Sb4PI (Aem2)

Sb4PI was derived from Bi4PI (Pc; itself made from Bi2Se by substitution) by replacing Bi by Sb.

PBE+D3(BJ): plane-wave DFT (VASP), gave the structure
rSCAN: meta-GGA DFT (VASP), at the PBE+D3(BJ) geometry

Computing times, on virtual CPUs of a shared server
Method | k-points | One run
PBE+D3(BJ) (VASP) | 7×3×7 | 4.8 min on 1 CPU
rSCAN (VASP) | 7×3×7 | 2.1 min on 8 CPUs
One run is the wall time to compute the 12-atom cell from scratch, at fixed geometry with those k-points, plus any analysis of its bands, orbitals and charges, which differs between methods.

The density of states is a broadened average over interpolated bands, and can be 20% or more from the value at the Fermi level itself. The formation energy's elemental references include the I2 molecule and orthorhombic P.

The crystal is orthorhombic (Aem2). Its primitive cell in POSCAR format:
Sb4PI
1.0
7.5595 0 -0.0196
0 11.8343 0
-1.1558 0 4.037
P I Sb
2 2 8
Direct
0.2911 0.6614 0.7289
0.2911 0.3386 0.2289
0.6645 0.1809 0.9156
0.6645 0.8191 0.4156
0.0262 0.1272 0.5964
0.0839 0.6208 0.1253
0.0839 0.3792 0.6253
0.0262 0.8728 0.0964
0.3103 0.1178 0.2385
0.624 0.585 0.8953
0.624 0.415 0.3953
0.3103 0.8822 0.7385

Formation energy (eV/atom): PBE+D3(BJ) gives −0.002
Volume per atom (Å³): PBE+D3(BJ) gives 30.07
Density of states within 0.4 eV of E_F (states/eV per atom): PBE+D3(BJ) gives 0.35, rSCAN gives 0.30

It has no band gap in PBE+D3(BJ), and the states at the Fermi level are mainly Sb p and I p.